Relaxed structures from a DFT study of Li on Al's site in AlN (P63mc)

They can include metastable forms and reference structures, such as a clean host or a free molecule. Learned potentials proposed many of the starting structures, and made any amorphous part.

A periodic cell (32 Al and 32 N atoms), relaxed in r2SCAN:
64
Lattice="7.7677 2.6908 -4.9791 -1.5535 8.0724 -4.9791 7.7677 2.6908 4.9791" pbc="T T T"
N 4.661 9.866 -8.05
N 7.768 9.866 -8.05
Al 3.107 8.969 -7.46
Al 6.214 8.969 -7.46
N 4.661 6.279 -5.56
N 7.768 6.279 -5.56
N 3.107 8.969 -5.56
N 6.214 8.969 -5.56
N 9.321 8.969 -5.56
N 10.875 11.66 -5.56
Al 4.661 4.485 -4.971
Al 7.768 4.485 -4.971
Al 0 7.175 -4.971
Al 3.107 7.175 -4.971
Al 6.214 7.176 -4.971
Al 9.321 7.176 -4.971
Al 4.661 9.866 -4.971
Al 7.768 9.866 -4.971
Al 10.875 9.866 -4.971
Al 12.428 12.557 -4.971
N 1.554 4.485 -3.071
N 4.661 4.485 -3.071
N 7.768 4.485 -3.071
N 10.875 4.485 -3.071
N 3.107 7.175 -3.071
N 6.214 7.176 -3.071
N 9.321 7.176 -3.071
N 12.428 7.176 -3.071
N 4.661 9.866 -3.071
N 7.768 9.866 -3.071
N 10.875 9.866 -3.071
N 13.982 9.866 -3.071
Al 0 3.588 -2.481
Al 3.107 3.588 -2.481
Al 6.214 3.588 -2.481
Al 9.321 3.588 -2.481
Al 1.554 6.279 -2.481
Al 4.661 6.279 -2.481
Al 7.768 6.279 -2.481
Al 10.875 6.279 -2.481
Al 3.107 8.969 -2.481
Al 6.214 8.969 -2.481
Al 9.321 8.969 -2.481
Al 12.428 8.969 -2.481
N 1.554 0.897 -0.581
N 3.107 3.588 -0.581
N 6.214 3.588 -0.581
N 9.321 3.588 -0.581
N 4.661 6.279 -0.581
N 7.768 6.279 -0.581
N 10.875 6.279 -0.581
N 13.982 6.279 -0.581
N 6.214 8.969 -0.581
N 9.321 8.969 -0.581
Al 3.107 1.794 0.008
Al 4.661 4.485 0.008
Al 7.768 4.485 0.008
Al 10.875 4.485 0.008
Al 6.214 7.176 0.008
Al 9.321 7.175 0.008
N 7.768 4.485 1.908
N 10.875 4.485 1.909
Al 6.214 3.588 2.498
Al 9.321 3.588 2.498

A periodic cell (31 Al, 1 Li and 32 N atoms, charge -2), relaxed in r2SCAN:
64
Lattice="7.7677 2.6908 -4.9791 -1.5535 8.0724 -4.9791 7.7677 2.6908 4.9791" pbc="T T T"
N 4.655 9.859 -8.051
N 7.77 9.855 -8.046
Al 3.102 8.977 -7.455
Al 6.212 8.968 -7.459
N 4.651 6.284 -5.557
N 7.765 6.395 -5.596
N 3.125 8.974 -5.556
N 6.204 8.988 -5.561
N 9.341 8.976 -5.557
N 10.878 11.638 -5.558
Li 7.768 4.489 -4.954
Al 0 7.201 -4.981
Al 3.098 7.18 -4.976
Al 6.236 7.168 -4.983
Al 9.296 7.159 -4.982
Al 4.661 9.876 -4.969
Al 7.773 9.86 -4.978
Al 10.879 9.864 -4.967
Al 12.429 12.587 -4.982
N 1.555 4.483 -3.078
N 4.649 4.487 -3.071
N 10.885 4.487 -3.067
N 3.103 7.177 -3.073
N 6.206 7.182 -3.071
N 9.323 7.183 -3.071
N 12.42 7.186 -3.081
N 4.664 9.865 -3.078
N 7.763 9.86 -3.083
N 10.869 9.869 -3.063
N 13.968 9.867 -3.081
N 7.768 4.484 -2.934
Al 3.103 3.585 -2.483
Al 6.233 3.598 -2.505
Al 9.303 3.597 -2.501
Al 1.551 6.27 -2.476
Al 4.662 6.277 -2.491
Al 7.767 6.254 -2.504
Al 10.874 6.28 -2.48
Al 3.114 8.975 -2.477
Al 6.213 8.972 -2.482
Al 9.312 8.969 -2.475
Al 12.428 8.969 -2.476
Al -0.004 3.577 -2.447
N 1.658 0.835 -0.618
N 3.109 3.588 -0.582
N 6.192 3.582 -0.579
N 9.344 3.574 -0.577
N 13.874 6.222 -0.617
N 4.661 6.278 -0.588
N 7.759 6.299 -0.579
N 10.851 6.278 -0.583
N 6.213 8.966 -0.582
N 9.325 8.951 -0.577
Al 3.083 1.779 -0.002
Al 4.656 4.482 0.005
Al 7.768 4.484 -0.041
Al 10.883 4.483 0.001
Al 6.213 7.18 0.006
Al 9.311 7.169 0.009
Al 12.443 7.162 -0.005
N 7.764 4.486 1.875
N 10.878 4.49 1.895
Al 6.22 3.596 2.531
Al 9.312 3.593 2.527

A periodic cell (31 Al, 1 Li and 32 N atoms, atomic moments summing to 1.4 μB), relaxed in r2SCAN:
64
Lattice="7.7677 2.6908 -4.9791 -1.5535 8.0724 -4.9791 7.7677 2.6908 4.9791" pbc="T T T"
N 4.659 9.858 -8.051
N 7.769 9.851 -8.051
Al 3.102 8.966 -7.457
Al 6.216 8.966 -7.463
N 4.647 6.285 -5.563
N 7.749 6.434 -5.596
N 3.132 8.974 -5.562
N 6.211 8.984 -5.565
N 9.324 8.972 -5.567
N 10.872 11.653 -5.567
Li 7.807 4.453 -5.058
Al 4.624 4.502 -4.962
Al 0.011 7.179 -4.977
Al 3.093 7.183 -4.977
Al 6.177 7.196 -4.96
Al 9.345 7.171 -4.959
Al 4.663 9.872 -4.973
Al 7.768 9.867 -4.976
Al 10.878 9.864 -4.966
Al 12.441 12.542 -4.961
N 1.551 4.479 -3.073
N 4.646 4.492 -3.067
N 10.889 4.491 -3.072
N 3.103 7.178 -3.076
N 6.2 7.183 -3.066
N 9.326 7.179 -3.07
N 12.427 7.181 -3.078
N 4.665 9.871 -3.074
N 7.768 9.864 -3.08
N 10.873 9.867 -3.072
N 13.975 9.865 -3.077
N 7.764 4.487 -2.905
Al 3.1 3.579 -2.481
Al 6.177 3.569 -2.488
Al 9.355 3.568 -2.506
Al 1.554 6.272 -2.489
Al 4.651 6.283 -2.478
Al 7.765 6.318 -2.487
Al 10.879 6.278 -2.483
Al 3.113 8.971 -2.489
Al 6.218 8.98 -2.48
Al 9.321 8.974 -2.477
Al 12.424 8.97 -2.482
N 1.657 0.839 -0.592
N 3.115 3.584 -0.583
N 6.214 3.593 -0.581
N 9.322 3.586 -0.593
N 13.839 6.22 -0.615
N 4.658 6.279 -0.582
N 7.761 6.275 -0.58
N 10.856 6.274 -0.586
N 9.327 8.946 -0.582
N 6.219 8.964 -0.582
Al 3.113 1.781 0.002
Al 4.658 4.488 0.004
Al 7.772 4.481 0.01
Al 10.873 4.484 0.002
Al 6.208 7.176 0.004
Al 9.315 7.171 0.006
N 7.774 4.479 1.917
N 10.877 4.485 1.898
Al 6.215 3.595 2.49
Al 9.33 3.583 2.53
Al 7.76 6.272 2.484

A periodic cell (31 Al, 1 Li and 32 N atoms, charge +2), relaxed in r2SCAN:
64
Lattice="7.7677 2.6908 -4.9791 -1.5535 8.0724 -4.9791 7.7677 2.6908 4.9791" pbc="T T T"
N 7.764 9.881 -8.054
N 4.659 9.883 -8.042
Al 3.101 8.98 -7.457
Al 6.217 8.965 -7.439
N 7.78 6.399 -5.608
N 3.116 8.993 -5.55
N 6.217 8.989 -5.557
N 4.637 6.324 -5.548
N 9.34 9.011 -5.548
N 10.909 11.715 -5.525
Al 6.248 7.182 -4.98
Al 9.284 7.22 -4.958
Al 4.712 9.871 -4.966
Al 7.775 9.86 -4.978
Al 3.073 7.226 -4.936
Al 10.876 9.882 -4.946
Al 12.527 12.399 -4.911
Al 4.365 4.691 -4.83
Li 7.89 4.785 -4.719
N 1.574 4.523 -3.076
N 4.659 4.48 -3.051
N 6.209 7.157 -3.091
N 9.331 7.205 -3.056
N 4.674 9.867 -3.053
N 7.747 9.862 -3.058
N 10.872 9.888 -3.051
N 13.964 9.872 -3.054
N 10.878 4.496 -3.045
N 3.117 7.2 -3.048
N 12.445 7.174 -3.013
N 7.775 4.487 -2.867
Al 0.005 3.625 -2.468
Al 6.234 3.597 -2.453
Al 1.561 6.299 -2.461
Al 4.678 6.304 -2.45
Al 7.77 6.292 -2.48
Al 6.219 8.907 -2.476
Al 9.32 8.993 -2.474
Al 12.426 8.993 -2.466
Al 3.074 3.596 -2.45
Al 9.31 3.586 -2.442
Al 10.86 6.317 -2.45
Al 3.132 8.975 -2.431
N 3.095 3.624 -0.557
N 4.638 6.265 -0.564
N 7.781 6.315 -0.599
N 10.87 6.29 -0.558
N 6.207 8.778 -0.582
N 9.298 9.024 -0.569
N 6.174 3.58 -0.543
N 9.375 3.581 -0.543
Al 7.783 4.518 -0.143
Al 4.663 4.523 0.038
Al 10.892 4.496 0.047
Al 6.216 7.071 0.048
Al 9.273 7.2 0.021
Al 7.673 9.697 0.054
Al 3.415 2 0.153
N 7.767 4.594 1.736
N 10.846 4.489 1.97
Al 6.308 3.637 2.279
Al 9.222 3.626 2.267
N 7.109 3.211 4.073
N 8.419 3.208 4.067

A periodic cell (31 Al, 1 Li and 32 N atoms, charge +2, atomic moments summing to 1.3 μB), relaxed in r2SCAN:
64
Lattice="7.7677 2.6908 -4.9791 -1.5535 8.0724 -4.9791 7.7677 2.6908 4.9791" pbc="T T T"
N 4.66 9.887 -8.058
N 7.766 9.883 -8.068
Al 3.101 8.977 -7.464
Al 6.217 8.966 -7.446
N 4.64 6.324 -5.551
N 7.778 6.422 -5.609
N 3.1 8.992 -5.563
N 6.21 8.993 -5.569
N 9.345 9.01 -5.56
N 10.909 11.715 -5.541
Al 6.247 7.19 -4.981
Al 9.286 7.218 -4.961
Al 7.778 9.85 -4.987
Al 4.696 9.864 -4.975
Al 10.877 9.878 -4.956
Al 3.077 7.224 -4.943
Al 12.517 12.392 -4.924
Al 4.393 4.681 -4.84
Li 7.798 4.818 -4.68
N 1.574 4.515 -3.079
N 4.662 4.477 -3.053
N 3.117 7.191 -3.056
N 6.212 7.157 -3.088
N 9.336 7.199 -3.055
N 4.671 9.847 -3.075
N 7.754 9.843 -3.08
N 10.879 9.885 -3.06
N 13.968 9.873 -3.062
N 10.878 4.492 -3.05
N 12.455 7.166 -3.005
N 7.774 4.495 -2.827
Al 0.006 3.619 -2.463
Al 3.076 3.594 -2.451
Al 1.565 6.292 -2.467
Al 4.678 6.3 -2.455
Al 7.775 6.297 -2.465
Al 10.864 6.308 -2.453
Al 6.219 8.915 -2.491
Al 3.13 8.968 -2.452
Al 9.325 8.986 -2.489
Al 12.434 8.99 -2.469
Al 6.234 3.6 -2.444
Al 9.311 3.591 -2.443
N 14.878 6.003 -0.793
N 3.098 3.626 -0.559
N 4.645 6.268 -0.566
N 7.784 6.318 -0.582
N 10.878 6.289 -0.559
N 6.209 8.804 -0.597
N 9.304 9.021 -0.581
N 6.173 3.578 -0.534
N 9.378 3.577 -0.538
Al 7.784 4.512 -0.141
Al 4.662 4.519 0.039
Al 10.894 4.494 0.042
Al 6.218 7.083 0.042
Al 9.284 7.198 0.023
Al 7.689 9.685 0.044
Al 3.371 1.985 0.136
N 7.769 4.563 1.768
N 10.843 4.482 1.97
Al 9.238 3.581 2.249
Al 6.299 3.59 2.265
N 8.425 3.309 4.182

A periodic cell (31 Al, 1 Li and 32 N atoms, charge +4), relaxed in r2SCAN:
64
Lattice="7.7677 2.6908 -4.9791 -1.5535 8.0724 -4.9791 7.7677 2.6908 4.9791" pbc="T T T"
N 7.767 9.887 -8.051
N 4.652 9.844 -8.009
Al 6.251 8.947 -7.459
N 7.918 5.946 -5.569
N 4.642 6.274 -5.569
N 6.234 8.891 -5.583
N 9.309 8.892 -5.582
N 3.051 8.96 -5.57
N 10.876 11.652 -5.577
N 8.021 4.521 -5.453
Al 6.195 7.135 -4.999
Al 9.387 7.13 -4.957
Al -0.062 7.218 -4.954
Al 3.048 7.211 -4.957
Al 4.652 9.719 -4.987
Al 7.781 9.763 -4.992
Al 10.836 9.821 -4.98
Al 4.267 4.66 -4.864
Al 12.419 12.239 -4.838
Li 6.734 4.851 -4.116
N 1.575 4.485 -3.074
N 4.74 4.452 -3.105
N 10.862 4.475 -3.058
N 6.253 7.126 -3.122
N 3.12 7.154 -3.073
N 9.322 7.166 -3.082
N 12.411 7.176 -3.07
N 4.667 9.802 -3.092
N 7.759 9.825 -3.085
N 10.869 9.85 -3.087
N 13.988 9.851 -3.038
Al 3.099 3.566 -2.48
N 7.722 4.466 -2.514
Al 1.557 6.271 -2.494
Al 4.686 6.3 -2.474
Al 10.868 6.275 -2.497
Al 6.22 8.948 -2.497
Al 3.109 8.953 -2.496
Al 9.316 8.967 -2.486
Al 12.422 8.958 -2.497
Al 10.828 11.615 -2.471
Al 9.333 3.57 -2.404
Al 7.802 6.323 -2.395
Al 6.18 3.487 -2.28
N 3.142 3.609 -0.614
N 4.667 6.302 -0.592
N 10.802 6.28 -0.603
N 6.203 8.99 -0.588
N 9.273 9.037 -0.582
N 7.751 6.382 -0.536
N 1.379 1.183 -0.434
N 6.14 3.507 -0.381
N 9.395 3.523 -0.439
Al 7.781 4.524 -0.313
Al 3.155 1.887 0.038
Al 4.596 4.544 0.004
Al 10.927 4.506 -0.016
Al 6.209 7.173 0.04
Al 9.252 7.241 0.02
N 7.766 4.506 1.705
Al 6.227 3.563 1.758
Al 9.308 3.581 1.867
N 10.899 4.497 1.887
Al 7.79 6.22 2.334

A periodic cell (31 Al, 1 Li and 32 N atoms, charge -1, atomic moments summing to 0.7 μB), relaxed in r2SCAN:
64
Lattice="7.7677 2.6908 -4.9791 -1.5535 8.0724 -4.9791 7.7677 2.6908 4.9791" pbc="T T T"
N 4.651 9.848 -8.057
N 7.762 9.846 -8.053
Al 3.096 8.965 -7.459
Al 6.207 8.958 -7.463
N 4.646 6.282 -5.565
N 7.757 6.398 -5.573
N 3.121 8.973 -5.563
N 6.197 8.988 -5.567
N 9.33 8.98 -5.565
N 10.864 11.637 -5.565
Li 7.752 4.478 -5.127
Al 3.093 7.177 -4.982
Al 6.214 7.176 -4.985
Al 9.302 7.17 -4.985
Al 4.657 9.873 -4.975
Al 7.763 9.858 -4.984
Al 10.87 9.863 -4.972
Al 12.417 12.566 -4.986
N 1.542 4.477 -3.081
N 4.635 4.489 -3.076
N 10.883 4.49 -3.073
N 3.094 7.176 -3.08
N 6.193 7.185 -3.076
N 9.326 7.184 -3.078
N 12.423 7.178 -3.083
N 4.656 9.87 -3.08
N 7.762 9.862 -3.085
N 10.87 9.864 -3.071
N 13.972 9.859 -3.084
N 7.762 4.481 -2.88
Al 3.09 3.58 -2.486
Al 6.17 3.564 -2.511
Al 9.352 3.563 -2.505
Al 1.548 6.266 -2.482
Al 4.648 6.28 -2.492
Al 7.761 6.318 -2.51
Al 10.874 6.281 -2.483
Al 3.109 8.97 -2.483
Al 6.207 8.977 -2.487
Al 9.316 8.972 -2.481
Al 12.425 8.965 -2.483
Al -0.009 3.583 -2.441
N 1.654 0.833 -0.595
N 3.107 3.589 -0.587
N 6.207 3.592 -0.594
N 9.316 3.584 -0.591
N 13.868 6.218 -0.593
N 4.653 6.276 -0.591
N 7.754 6.273 -0.594
N 10.845 6.273 -0.587
N 9.319 8.945 -0.585
N 6.208 8.96 -0.588
Al 3.095 1.785 -0.003
Al 4.652 4.485 0
Al 7.761 4.482 0.014
Al 10.873 4.482 -0.004
Al 6.203 7.173 -0.001
Al 9.308 7.166 0.003
Al 12.422 7.167 -0.007
Al 7.764 9.871 -0.004
N 7.761 4.482 1.917
N 10.869 4.482 1.895
Al 6.207 3.588 2.539
Al 9.316 3.584 2.532

A periodic cell (31 Al, 1 Li and 32 N atoms, charge +1, atomic moments summing to 0.7 μB), relaxed in r2SCAN:
64
Lattice="7.7677 2.6908 -4.9791 -1.5535 8.0724 -4.9791 7.7677 2.6908 4.9791" pbc="T T T"
N 7.763 9.873 -8.058
N 4.656 9.877 -8.05
Al 3.099 8.978 -7.466
Al 6.214 8.963 -7.448
N 7.781 6.432 -5.607
N 3.09 8.99 -5.56
N 6.205 8.997 -5.566
N 9.35 9.015 -5.556
N 4.641 6.323 -5.549
N 10.916 11.724 -5.533
Al 6.248 7.198 -4.979
Al 9.291 7.221 -4.961
Al 4.69 9.875 -4.969
Al 7.776 9.862 -4.982
Al 10.887 9.888 -4.956
Al 4.418 4.665 -4.855
Al 3.07 7.221 -4.942
Al 12.547 12.452 -4.939
Li 7.774 4.773 -4.741
N 1.575 4.517 -3.079
N 4.662 4.477 -3.06
N 10.876 4.491 -3.055
N 3.117 7.195 -3.051
N 6.212 7.161 -3.087
N 9.342 7.202 -3.054
N 4.67 9.856 -3.079
N 7.754 9.852 -3.086
N 10.88 9.881 -3.058
N 13.969 9.867 -3.058
N 12.466 7.16 -2.998
N 7.773 4.495 -2.864
Al 0.008 3.612 -2.464
Al 3.078 3.591 -2.456
Al 6.24 3.593 -2.46
Al 9.304 3.587 -2.459
Al 1.558 6.296 -2.465
Al 4.679 6.299 -2.453
Al 7.777 6.29 -2.478
Al 10.872 6.305 -2.454
Al 6.22 8.928 -2.477
Al 9.315 8.995 -2.484
Al 12.435 8.984 -2.47
Al 3.136 8.979 -2.448
N 14.836 5.965 -0.823
N 3.101 3.624 -0.56
N 6.179 3.579 -0.558
N 9.375 3.579 -0.561
N 4.646 6.254 -0.563
N 7.788 6.309 -0.593
N 10.877 6.288 -0.558
N 6.21 8.781 -0.587
N 9.293 9.027 -0.575
Al 7.786 4.506 -0.126
Al 6.222 7.079 0.042
Al 9.279 7.207 0.019
Al 7.658 9.749 0.03
Al 3.327 1.962 0.119
Al 4.675 4.503 0.051
Al 10.885 4.487 0.051
N 7.771 4.574 1.751
N 10.833 4.478 1.974
Al 6.338 3.604 2.37
Al 9.205 3.595 2.358
N 8.492 3.275 4.152

A periodic cell (31 Al, 1 Li and 32 N atoms, charge +3, atomic moments summing to 0.7 μB), relaxed in r2SCAN:
64
Lattice="7.7677 2.6908 -4.9791 -1.5535 8.0724 -4.9791 7.7677 2.6908 4.9791" pbc="T T T"
N 7.765 9.883 -8.083
N 4.657 9.849 -8.009
Al 6.261 8.953 -7.457
N 7.875 5.986 -5.622
N 4.648 6.273 -5.564
N 6.242 8.908 -5.574
N 9.295 8.899 -5.571
N 3.051 8.958 -5.575
N 10.868 11.658 -5.568
N 7.965 4.486 -5.44
Al 6.225 7.137 -5.012
Al 9.349 7.118 -4.964
Al -0.058 7.238 -4.983
Al 3.053 7.209 -4.956
Al 4.648 9.724 -4.988
Al 7.782 9.831 -4.957
Al 10.832 9.821 -4.982
Al 4.279 4.648 -4.869
Al 12.421 12.246 -4.841
Li 6.768 4.889 -4.136
N 1.579 4.493 -3.08
N 4.735 4.456 -3.102
N 10.863 4.478 -3.09
N 6.253 7.13 -3.122
N 3.117 7.161 -3.067
N 9.324 7.166 -3.08
N 12.417 7.173 -3.068
N 4.666 9.808 -3.089
N 10.876 9.849 -3.088
N 7.763 9.854 -3.059
N 13.988 9.854 -3.043
N 7.719 4.475 -2.557
Al 3.098 3.565 -2.483
Al 1.545 6.277 -2.49
Al 4.686 6.302 -2.476
Al 10.867 6.262 -2.499
Al 6.224 8.948 -2.503
Al 3.096 8.966 -2.493
Al 9.318 8.965 -2.493
Al 12.427 8.958 -2.495
Al 10.834 11.621 -2.478
Al 9.326 3.576 -2.449
Al 7.804 6.316 -2.393
Al 6.194 3.503 -2.288
N 1.413 1.106 -0.666
N 9.405 3.518 -0.558
N 3.123 3.601 -0.612
N 4.663 6.294 -0.592
N 10.808 6.266 -0.598
N 6.201 8.979 -0.593
N 9.283 9.031 -0.589
N 7.757 6.366 -0.535
N 6.151 3.515 -0.381
Al 7.832 4.501 -0.272
Al 3.101 1.854 0.01
Al 4.588 4.53 0.002
Al 10.872 4.471 0.018
Al 6.214 7.166 0.038
Al 9.257 7.237 0.02
N 7.807 4.493 1.709
Al 6.248 3.573 1.758
N 10.889 4.486 1.901
Al 9.296 3.604 2.337
Al 7.794 6.216 2.362

A periodic cell (77 Al, 1 Li and 78 N atoms, charge -2), relaxed in r2SCAN:
156
Lattice="10.8748 2.6908 4.9791 6.2141 5.3816 -9.9581 -1.5535 8.0724 9.9581" pbc="T T T"
Al 7.75 6.29 -7.479
N 10.88 6.277 -5.558
N 4.632 6.267 -5.548
N 7.787 6.268 -5.547
Al 4.651 4.485 -4.972
Al 7.767 4.487 -4.976
Al 6.209 7.179 -5.038
Al 9.322 7.175 -4.977
Al 12.437 7.179 -4.978
N 4.659 4.482 -3.07
N 7.764 4.483 -3.074
N 6.21 7.179 -3.1
N 9.323 7.179 -3.074
N 12.426 7.176 -3.075
N 15.532 7.166 -3.066
N 7.768 9.872 -3.07
N 10.868 9.87 -3.069
N 13.967 9.87 -3.065
Al 3.1 3.585 -2.476
Al 6.211 3.587 -2.483
Al 4.661 6.282 -2.5
Al 7.76 6.285 -2.503
Al 10.874 6.279 -2.486
Al 13.984 6.281 -2.488
Al 6.211 8.968 -2.499
Al 9.317 8.972 -2.483
Al 12.427 8.972 -2.484
Al 15.551 8.981 -2.5
N 1.67 0.832 -0.61
N 3.116 3.593 -0.579
N 6.219 3.592 -0.585
N 4.669 6.28 -0.593
N 7.765 6.28 -0.601
N 10.873 6.275 -0.59
N 13.976 6.274 -0.589
N 6.214 8.962 -0.592
N 9.322 8.962 -0.585
N 12.418 8.968 -0.583
N 7.778 11.634 -0.575
N 4.663 11.653 -0.578
N 10.873 11.659 -0.578
N 13.976 11.663 -0.579
Al 3.088 1.782 0.004
Al 4.659 4.485 0.007
Al 7.771 4.49 0.008
Al 10.875 4.485 0.024
Al 3.116 7.176 0.007
Al 6.217 7.174 0.005
Al 9.32 7.168 0.006
Al 12.425 7.172 0.009
Al 4.664 9.871 0.005
Al 7.768 9.856 0.008
Al 10.869 9.862 0.01
Al 13.974 9.865 0.008
Al 6.218 12.583 0.003
Al 9.313 12.562 0.006
Al 12.426 12.56 0.009
N 3.12 1.797 1.915
N 1.56 4.493 1.914
N 4.664 4.486 1.909
N 7.765 4.491 1.894
N 10.875 4.484 1.905
N 3.111 7.178 1.909
N 6.214 7.176 1.907
N 9.316 7.173 1.892
N 12.433 7.176 1.896
N 4.661 9.866 1.909
N 7.77 9.861 1.908
N 10.872 9.864 1.909
N 13.973 9.87 1.909
N 6.219 12.547 1.914
N 9.324 12.557 1.909
N 12.425 12.559 1.908
N 15.528 12.56 1.909
N -0.001 1.795 2.074
Al 3.103 3.586 2.494
Al 6.223 3.593 2.506
Al 9.325 3.591 2.546
Al 1.553 6.276 2.492
Al 4.662 6.277 2.497
Al 7.775 6.275 2.501
Al 10.874 6.273 2.546
Al 3.107 8.971 2.495
Al 6.215 8.97 2.495
Al 9.321 8.956 2.506
Al 12.425 8.959 2.508
Al 4.661 11.669 2.493
Al 7.765 11.66 2.495
Al 10.874 11.658 2.5
Al 13.979 11.662 2.499
Al 9.322 14.355 2.499
Al 12.437 14.358 2.51
N 9.205 3.523 4.368
N -0.005 3.619 4.41
N 3.098 3.592 4.4
N 6.184 3.594 4.403
N 1.553 6.288 4.394
N 4.653 6.286 4.398
N 7.756 6.284 4.398
N 10.874 6.409 4.368
N 3.104 8.972 4.394
N 6.204 8.971 4.396
N 9.302 8.988 4.401
N 12.446 8.987 4.402
N 4.656 11.66 4.399
N 7.765 11.66 4.397
N 10.871 11.653 4.398
N 13.988 11.659 4.398
N 12.422 14.324 4.404
Al 1.547 4.493 4.986
Al 4.649 4.489 4.988
Al 7.785 4.47 4.981
Li 10.875 4.486 5.005
Al 3.101 7.181 4.991
Al 6.215 7.174 4.988
Al 9.342 7.164 4.98
Al 12.406 7.163 4.982
Al 1.547 9.867 4.989
Al 4.655 9.87 4.988
Al 7.761 9.869 4.986
Al 10.874 9.853 4.98
Al 12.428 12.547 4.987
Al 9.32 12.556 4.982
Al 13.982 15.273 4.981
N -0.004 7.171 6.875
N 3.104 7.18 6.892
N 6.208 7.178 6.89
N 9.309 7.182 6.891
N 1.556 9.872 6.876
N 4.657 9.865 6.886
N 7.762 9.87 6.886
N 10.872 9.865 6.883
N 9.319 12.556 6.882
N 12.425 12.553 6.887
Al 1.544 6.286 7.488
Al 4.657 6.28 7.481
Al 7.77 6.275 7.473
Al 10.872 6.259 7.458
Al -0.005 8.972 7.527
Al 3.096 8.976 7.489
Al 6.211 8.971 7.477
Al 9.318 8.965 7.471
Al 7.764 11.663 7.474
Al 10.872 11.657 7.474
N 3.137 8.975 9.385
N 6.22 8.972 9.375
N 9.317 8.976 9.369
N 7.769 11.665 9.368
N 10.871 11.661 9.368
Al 9.318 7.183 9.965
Al 4.67 9.873 9.972
Al 7.771 9.874 9.969
Al 10.87 9.87 9.968
N 4.668 9.868 11.872
N 7.771 9.861 11.855
Al 9.321 8.978 12.463

A periodic cell (78 Al and 78 N atoms), relaxed in r2SCAN:
156
Lattice="10.8748 2.6908 4.9791 6.2141 5.3816 -9.9581 -1.5535 8.0724 9.9581" pbc="T T T"
Al 7.768 6.279 -7.46
N 4.661 6.278 -5.56
N 7.768 6.279 -5.56
N 10.875 6.278 -5.56
Al 4.661 4.485 -4.971
Al 7.768 4.485 -4.971
Al 6.214 7.176 -4.971
Al 9.321 7.176 -4.971
Al 12.428 7.175 -4.971
N 4.661 4.485 -3.071
N 7.768 4.485 -3.071
N 6.214 7.176 -3.07
N 9.321 7.176 -3.071
N 12.428 7.175 -3.071
N 15.535 7.175 -3.071
N 7.768 9.866 -3.071
N 10.875 9.866 -3.07
N 13.982 9.866 -3.07
Al 3.107 3.588 -2.481
Al 6.214 3.588 -2.481
Al 4.661 6.278 -2.481
Al 7.768 6.279 -2.481
Al 10.875 6.279 -2.481
Al 13.982 6.279 -2.481
Al 6.214 8.969 -2.481
Al 9.321 8.969 -2.481
Al 12.428 8.969 -2.481
Al 15.535 8.969 -2.481
N 1.554 0.897 -0.581
N 3.107 3.588 -0.581
N 6.214 3.588 -0.581
N 4.661 6.278 -0.581
N 7.768 6.279 -0.581
N 10.875 6.279 -0.581
N 13.982 6.279 -0.581
N 6.214 8.969 -0.581
N 9.321 8.969 -0.581
N 12.428 8.969 -0.581
N 4.661 11.66 -0.581
N 7.768 11.66 -0.581
N 10.875 11.66 -0.581
N 13.982 11.66 -0.581
Al 3.107 1.794 0.008
Al 1.554 4.485 0.008
Al 4.661 4.485 0.008
Al 7.768 4.485 0.008
Al 10.875 4.485 0.008
Al 3.107 7.176 0.008
Al 6.214 7.176 0.008
Al 9.321 7.176 0.008
Al 12.428 7.176 0.008
Al 4.661 9.866 0.008
Al 7.768 9.866 0.008
Al 10.875 9.866 0.008
Al 13.982 9.866 0.008
Al 6.214 12.557 0.008
Al 9.321 12.557 0.008
Al 12.428 12.557 0.008
N 0 1.794 1.909
N 3.107 1.794 1.908
N 1.554 4.485 1.908
N 4.661 4.485 1.908
N 7.768 4.485 1.908
N 10.875 4.485 1.908
N 3.107 7.176 1.909
N 6.214 7.176 1.908
N 9.321 7.176 1.908
N 12.428 7.176 1.909
N 4.661 9.866 1.909
N 7.768 9.866 1.909
N 10.875 9.866 1.909
N 13.982 9.866 1.909
N 6.214 12.557 1.909
N 9.321 12.557 1.909
N 12.428 12.557 1.909
N 15.535 12.557 1.909
Al 3.107 3.588 2.498
Al 6.214 3.588 2.498
Al 9.321 3.588 2.498
Al 1.554 6.278 2.498
Al 4.661 6.279 2.498
Al 7.768 6.279 2.498
Al 10.875 6.279 2.498
Al 3.107 8.969 2.498
Al 6.214 8.969 2.498
Al 9.321 8.969 2.498
Al 12.428 8.969 2.498
Al 4.661 11.66 2.498
Al 7.768 11.66 2.498
Al 10.875 11.66 2.498
Al 13.982 11.66 2.498
Al 9.321 14.351 2.498
Al 12.428 14.351 2.498
N 0 3.588 4.398
N 3.107 3.588 4.398
N 6.214 3.588 4.398
N 9.321 3.588 4.398
N 1.554 6.278 4.398
N 4.661 6.279 4.398
N 7.768 6.279 4.398
N 10.875 6.279 4.398
N 3.107 8.969 4.398
N 6.214 8.969 4.398
N 9.321 8.969 4.398
N 12.428 8.969 4.398
N 4.661 11.66 4.398
N 7.768 11.66 4.398
N 10.875 11.66 4.398
N 13.982 11.66 4.398
N 12.428 14.351 4.398
Al 1.554 4.485 4.988
Al 4.661 4.485 4.988
Al 7.768 4.485 4.988
Al 10.875 4.485 4.987
Al 3.107 7.176 4.987
Al 6.214 7.176 4.987
Al 9.321 7.176 4.987
Al 1.554 9.866 4.988
Al 4.661 9.866 4.987
Al 7.768 9.866 4.987
Al 10.875 9.866 4.987
Al 9.321 12.557 4.988
Al 12.428 12.557 4.988
Al 13.982 15.248 4.987
N 0 7.176 6.888
N 3.107 7.176 6.888
N 6.214 7.176 6.888
N 9.321 7.176 6.888
N 1.554 9.866 6.888
N 4.661 9.866 6.888
N 7.768 9.866 6.888
N 10.875 9.866 6.888
N 9.321 12.557 6.888
N 12.428 12.557 6.888
Al 1.554 6.279 7.477
Al 4.661 6.279 7.477
Al 7.768 6.279 7.477
Al 10.875 6.279 7.477
Al 0 8.969 7.477
Al 3.107 8.969 7.477
Al 6.214 8.969 7.477
Al 9.321 8.969 7.477
Al 7.768 11.66 7.477
Al 10.875 11.66 7.477
N 3.107 8.969 9.377
N 6.214 8.969 9.377
N 9.321 8.969 9.377
N 7.768 11.66 9.377
N 10.875 11.66 9.377
Al 9.321 7.175 9.967
Al 4.661 9.866 9.966
Al 7.768 9.866 9.966
Al 10.875 9.866 9.967
N 4.661 9.866 11.867
N 7.768 9.866 11.867
Al 9.321 8.969 12.456
